Relaxed structures: InAl4Sb5

The amount of Ge in InAl4Sb5 was varied, by putting it in place of one Al atom (site 1 of 2) in cells of 20 and 10 atoms. In each cell the atoms and the lattice relaxed.

Ge substituting for Al (site 1 of 2) in InAl4Sb5 (Imm2), 12.5% Ge, relaxed in PBE (VASP):
20
Lattice="4.4871 0.0025 -6.3244 4.4806 -0.0025 6.3198 -2.2403 -11.1888 -3.1554" pbc="T T T"
Sb 2.325 -8.831 -7.876
Al 4.491 -8.892 -6.279
Al 4.491 -4.527 -6.308
Sb 4.486 -6.709 -4.684
Sb 4.492 -2.367 -4.689
Al 2.239 -2.309 -3.182
Al 2.237 -6.65 -3.149
Sb 2.242 -0.021 -1.746
Sb 6.727 -0.006 -1.731
Sb 2.16 -8.829 -1.559
Sb 2.234 -4.467 -1.543
Sb 6.735 -4.47 -1.54
Ge 4.48 -8.884 -0.051
Al 4.481 -4.513 -0.015
In 0.008 -0.016 0.001
In 4.48 -0.013 0
Sb 4.482 -6.675 1.62
Sb 4.476 -2.371 1.625
Al 2.249 -6.656 3.173
Al 2.245 -2.302 3.161

Ge substituting for Al (site 1 of 2) in InAl4Sb5 (Imm2), 25% Ge, relaxed in PBE (VASP):
10
Lattice="-4.4755 0 0 0 -0.0077 -6.3509 2.2378 -11.2842 -3.189" pbc="T T T"
Sb -2.238 -8.925 -7.982
Ge 0 -8.957 -6.364
In 0 -0.053 -6.353
Al 0 -4.552 -6.348
Sb 0 -6.704 -4.698
Sb 0 -2.403 -4.712
Al -2.238 -6.683 -3.157
Al -2.238 -2.345 -3.185
Sb -2.238 -0.05 -1.753
Sb -2.238 -4.505 -1.545
